Relaxed structures: Ba2Ag2S2Se

In Ba2Ag2S2Se, a fraction x of the Ba atoms was replaced by Sr. Every composition used one cell of 7 atoms with 2 of these sites, and the atoms and the lattice relaxed.

Ba2Ag2S2Se (C2/m), relaxed in vdW-DF3-opt2 (Quantum ESPRESSO):
{"group": "C2/m", "cell": {"a": 14.758, "b": 4.44, "c": 6.257, "beta": 107.37}, "sites": [["Ag", "4i", 0.0923, 0, 0.6855], ["Ba", "4i", 0.159, 0.5, 0.1931], ["S", "4i", 0.1767, 0.5, 0.698], ["Se", "2a", 0, 0, 0]]}

BaSrAg2S2Se (Cm), relaxed in PBEsol (our DFT code):
{"group": "Cm", "cell": {"a": 14.506, "b": 4.335, "c": 6.029, "beta": 107.94}, "sites": [["Ag", "2a", 0.0967, 0, 0.6869], ["Ag", "2a", 0.4081, 0.5, 0.3183], ["Ba", "2a", 0.1561, 0.5, 0.1909], ["S", "2a", 0.1852, 0.5, 0.706], ["S", "2a", 0.3239, 0, 0.3092], ["Se", "2a", 0.4915, 0.5, 0.9761], ["Sr", "2a", 0.3385, 0, 0.8125]]}

BaSrAg2S2Se (Cm), relaxed in vdW-DF3-opt2 (Quantum ESPRESSO):
{"group": "Cm", "cell": {"a": 14.631, "b": 4.38, "c": 6.055, "beta": 108.0}, "sites": [["Ag", "2a", 0.0967, 0, 0.6831], ["Ag", "2a", 0.4085, 0.5, 0.323], ["Ba", "2a", 0.1549, 0.5, 0.1896], ["S", "2a", 0.1878, 0.5, 0.7078], ["S", "2a", 0.3225, 0, 0.309], ["Se", "2a", 0.4906, 0.5, 0.9735], ["Sr", "2a", 0.3389, 0, 0.8139]]}

Sr2Ag2S2Se (C2/m), relaxed in PBEsol (our DFT code):
{"group": "C2/m", "cell": {"a": 14.444, "b": 4.291, "c": 5.814, "beta": 108.91}, "sites": [["Ag", "4i", 0.096, 0, 0.6749], ["S", "4i", 0.1853, 0.5, 0.6974], ["Se", "2a", 0, 0, 0], ["Sr", "4i", 0.1587, 0.5, 0.1821]]}
